Crystal record: KNaAg4S3 (Cm)

This crystal was built from K2Ag4S3 (C2/m) by replacing 50% of the K by Na in an ordered pattern.

VASP relaxed the cell in r2SCAN, with PBE PAW potentials (Na_pv, S, K_sv, Ag), a 450 eV cutoff, Gaussian smearing of 0.02 eV. That geometry also served for the hybrid PBE0 (Quantum ESPRESSO). A copy was also relaxed with PBEsol (VASP).

Computing times, on virtual CPUs of a shared Intel Xeon server
Method | k-points | One run
r2SCAN (VASP) | 5×5×2 | not given
r2SCAN (GPAW) | 5×5×2 | 21 min on 8 CPUs
PBEsol (VASP) | 5×5×2 | not given
rSCAN (VASP) | 5×5×2 | not given
PBE0 (Quantum ESPRESSO) | 3×3×1 | not given
One run is the wall time to compute the 18-atom cell from scratch, at fixed geometry with those k-points, plus any analysis of its bands, orbitals and charges, which differs between methods.

The formation energy's elemental references include the S8 molecule.

Band gap (eV): r2SCAN gives 0.23, PBE0 gives 1.40, PBEsol gives 0.00
Formation energy (eV/atom): r2SCAN gives −0.559, PBEsol gives −0.449
Volume per atom (Å³): r2SCAN gives 21.69, PBEsol gives 20.96

The r2SCAN gap is so narrow that the bands may be crossed or inverted.

At 0 K, the machine-learned potential PET-OMAD-S finds no imaginary vibration in a supercell of 36 atoms. Its r2SCAN energy of mixing from K2Ag4S3 and Na2Ag4S3 in the C2/m structure is +10 meV/atom.

The crystal is monoclinic (Cm). Its primitive cell in POSCAR format:
KNaAg4S3
1.0
0 -4.2283 0
-8.4727 2.1142 0.0032
3.4984 0 -10.8969
S K Na Ag
6 2 2 8
Direct
0.4608 0.9217 0.7247
0.8494 0.6988 0.9743
0.1534 0.3067 0.0421
0.8314 0.6629 0.3871
0.532 0.064 0.2777
0.173 0.346 0.6202
0.1871 0.3743 0.3404
0.6685 0.337 0.8374
0.8148 0.6296 0.6462
0.3326 0.6653 0.1503
0.4053 0.8107 0.488
0.598 0.196 0.5128
0.4003 0.8006 0.9087
0.025 0.05 0.6331
0.9741 0.9482 0.3665
0.0128 0.0255 0.8814
0.9884 0.9767 0.1238
0.5929 0.1859 0.0854